Tetragonal Cu2ZnTiTe4 from first principles

This crystal was derived from Cu2ZnSnS4 (I-4) by replacing S by Te, then replacing Sn by Ti.

Structure relaxed by r2SCAN in our DFT code. Also run on that structure: the hybrid HSE06 (our DFT code). Relaxed separately: PBEsol (VASP) and the machine-learned potential MACE-MPA-0.

Computing times, on virtual CPUs of a shared Intel Xeon (Granite Rapids) server
Method | k-points | One run
r2SCAN (our DFT code) | 9×9×9 | 1.9 min on 8 CPUs
PBEsol (VASP) | 9×9×9 | not given
HSE06 (our DFT code) | 5×5×5 | 2.5 min on 8 CPUs
MACE-MPA-0 | n/a | under 1 s on 1 CPU
One run is the wall time to compute the 8-atom cell from scratch, at fixed geometry with those k-points, plus any analysis of its bands, orbitals and charges, which differs between methods.

Spin-orbit coupling is left out of the properties listed below, though the crystal holds Te.

The crystal is tetragonal (I-4). Its primitive cell in POSCAR format:
Cu2ZnTiTe4
1.0
-3.0235 -3.0235 -6.0163
3.0235 3.0235 -6.0163
3.0235 -3.0235 6.0163
Te Cu Zn Ti
4 2 1 1
Direct
0.6337 0.1261 0.0098
0.1163 0.6239 0.9902
0.8739 0.8837 0.5076
0.3761 0.3663 0.4924
0 0 0
0.75 0.25 0.5
0.25 0.75 0.5
0.5 0.5 0

Ti has 4 Te at 2.64 Å; Zn has 4 Te at 2.65 Å; Cu has 4 Te at 2.58 to 2.59 Å.

Band gap (eV): r2SCAN gives 0.50, HSE06 gives 1.10, PBEsol gives 0.30
Formation energy (eV/atom): r2SCAN gives −0.393, PBEsol gives −0.243, MACE-MPA-0 gives −0.325
Volume per atom (Å³): r2SCAN gives 27.50, PBEsol gives 26.75, MACE-MPA-0 gives 28.49
Bulk modulus (GPa): MACE-MPA-0 gives 45
Harmonic-mean electron mass (m_e): r2SCAN gives 0.620
Harmonic-mean hole mass (m_e): r2SCAN gives 0.49

In r2SCAN the gap is indirect; the valence edge is mainly Te p and Cu d; the conduction edge is mainly Ti d.

At 0 K, MACE-MPA-0 finds no imaginary vibration in a supercell of 64 atoms.